Relaxed structures: In2GaPAs2

Biaxial strain was applied to In2GaPAs2 in the (001) plane. Positive strain is tensile. The atoms and the rest of the lattice relaxed, so that the only stress is the imposed one.

In2GaPAs2 (P-4m2), -1% biaxial strain in the (001) plane, relaxed in PBEsol (VASP):
{"group": "P-4m2", "cell": {"a": 4.103, "c": 17.881}, "sites": [["As", "1a", 0, 0, 0], ["As", "1c", 0.5, 0.5, 0.5], ["As", "2e", 0, 0, 0.3209], ["Ga", "2g", 0, 0.5, 0.7557], ["In", "2g", 0, 0.5, 0.0891], ["In", "2g", 0, 0.5, 0.4107], ["P", "2f", 0.5, 0.5, 0.1732]]}

In2GaPAs2 (P-4m2), +1% biaxial strain in the (001) plane, relaxed in PBEsol (VASP):
{"group": "P-4m2", "cell": {"a": 4.186, "c": 17.516}, "sites": [["As", "1a", 0, 0, 0], ["As", "1c", 0.5, 0.5, 0.5], ["As", "2e", 0, 0, 0.3208], ["Ga", "2g", 0, 0.5, 0.7558], ["In", "2g", 0, 0.5, 0.0892], ["In", "2g", 0, 0.5, 0.4106], ["P", "2f", 0.5, 0.5, 0.1732]]}

In2GaPAs2 (P-4m2), +2% biaxial strain in the (001) plane, relaxed in PBEsol (VASP):
{"group": "P-4m2", "cell": {"a": 4.228, "c": 17.332}, "sites": [["As", "1a", 0, 0, 0], ["As", "1c", 0.5, 0.5, 0.5], ["As", "2e", 0, 0, 0.3207], ["Ga", "2g", 0, 0.5, 0.7559], ["In", "2g", 0, 0.5, 0.0892], ["In", "2g", 0, 0.5, 0.4105], ["P", "2f", 0.5, 0.5, 0.1731]]}

In2GaPAs2 (P-4m2), +2% biaxial strain in the (001) plane, other dimensions held, relaxed in PBEsol (VASP):
{"group": "P-4m2", "cell": {"a": 4.228, "c": 17.698}, "sites": [["As", "1a", 0, 0, 0], ["As", "1c", 0.5, 0.5, 0.5], ["As", "2e", 0, 0, 0.321], ["Ga", "2g", 0, 0.5, 0.7558], ["In", "2g", 0, 0.5, 0.0891], ["In", "2g", 0, 0.5, 0.4107], ["P", "2f", 0.5, 0.5, 0.173]]}
